Relaxed structures: HfZr3O8

Hydrostatic pressure was applied to HfZr3O8. The atoms and the lattice relaxed at each pressure.

HfZr3O8 (Pmmm), unstable to distortion according to a learned potential, relaxed in PBE (GPAW):
{"group": "Pmmm", "cell": {"a": 3.606, "b": 5.1, "c": 7.213}, "sites": [["Hf", "1h", 0.5, 0.5, 0.5], ["O", "2m", 0, 0.2499, 0], ["O", "2n", 0, 0.2506, 0.5], ["O", "4v", 0.5, 0.2503, 0.2505], ["Zr", "1f", 0.5, 0.5, 0], ["Zr", "2q", 0, 0, 0.2502]]}

HfZr3O8 (Pmmm), at 3 GPa, relaxed in PBE (GPAW):
{"group": "Pmmm", "cell": {"a": 3.592, "b": 5.08, "c": 7.184}, "sites": [["Hf", "1h", 0.5, 0.5, 0.5], ["O", "2m", 0, 0.2499, 0], ["O", "2n", 0, 0.2506, 0.5], ["O", "4v", 0.5, 0.2502, 0.2504], ["Zr", "1f", 0.5, 0.5, 0], ["Zr", "2q", 0, 0, 0.2501]]}

HfZr3O8 (Pmmm), at 6 GPa, relaxed in PBE (GPAW):
{"group": "Pmmm", "cell": {"a": 3.578, "b": 5.06, "c": 7.157}, "sites": [["Hf", "1h", 0.5, 0.5, 0.5], ["O", "2m", 0, 0.2499, 0], ["O", "2n", 0, 0.2505, 0.5], ["O", "4v", 0.5, 0.2502, 0.2504], ["Zr", "1f", 0.5, 0.5, 0], ["Zr", "2q", 0, 0, 0.2501]]}

HfZr3O8 (Pmmm), at 9 GPa, relaxed in PBE (GPAW):
{"group": "Pmmm", "cell": {"a": 3.565, "b": 5.042, "c": 7.131}, "sites": [["Hf", "1h", 0.5, 0.5, 0.5], ["O", "2m", 0, 0.2499, 0], ["O", "2n", 0, 0.2505, 0.5], ["O", "4v", 0.5, 0.2502, 0.2503], ["Zr", "1f", 0.5, 0.5, 0], ["Zr", "2q", 0, 0, 0.2501]]}
